Relaxed structures: UCdO4

In UCdO4, every Cd atom was replaced by Ca or Sr. Each began in the structure of UCdO4, and the atoms and the lattice relaxed within its symmetry.

UCdO4 (R-3m), relaxed in optB88-vdW (VASP):
{"group": "R-3m", "cell": {"a": 3.853, "c": 18.011}, "sites": [["Cd", "3b", 0, 0, 0.5], ["O", "6c", 0, 0, 0.1126], ["O", "6c", 0, 0, 0.3612], ["U", "3a", 0, 0, 0]]}

UCdO4 (R-3m), relaxed in revTPSS (VASP):
{"group": "R-3m", "cell": {"a": 3.836, "c": 17.902}, "sites": [["Cd", "3b", 0, 0, 0.5], ["O", "6c", 0, 0, 0.1126], ["O", "6c", 0, 0, 0.3616], ["U", "3a", 0, 0, 0]]}

UCaO4 (R-3m), relaxed in optB88-vdW (VASP):
{"group": "R-3m", "cell": {"a": 3.886, "c": 17.736}, "sites": [["Ca", "3b", 0, 0, 0.5], ["O", "6c", 0, 0, 0.1124], ["O", "6c", 0, 0, 0.3629], ["U", "3a", 0, 0, 0]]}

UCaO4 (R-3m), relaxed in revTPSS (VASP):
{"group": "R-3m", "cell": {"a": 3.871, "c": 17.767}, "sites": [["Ca", "3b", 0, 0, 0.5], ["O", "6c", 0, 0, 0.1116], ["O", "6c", 0, 0, 0.3627], ["U", "3a", 0, 0, 0]]}

USrO4 (R-3m), relaxed in optB88-vdW (VASP):
{"group": "R-3m", "cell": {"a": 3.934, "c": 18.684}, "sites": [["O", "6c", 0, 0, 0.1068], ["O", "6c", 0, 0, 0.3596], ["Sr", "3b", 0, 0, 0.5], ["U", "3a", 0, 0, 0]]}

USrO4 (R-3m), relaxed in mBEEF (VASP):
{"group": "R-3m", "cell": {"a": 3.916, "c": 18.64}, "sites": [["O", "6c", 0, 0, 0.1051], ["O", "6c", 0, 0, 0.3592], ["Sr", "3b", 0, 0, 0.5], ["U", "3a", 0, 0, 0]]}

USrO4 (R-3m), relaxed in revTPSS (VASP):
{"group": "R-3m", "cell": {"a": 3.918, "c": 18.658}, "sites": [["O", "6c", 0, 0, 0.1064], ["O", "6c", 0, 0, 0.3596], ["Sr", "3b", 0, 0, 0.5], ["U", "3a", 0, 0, 0]]}
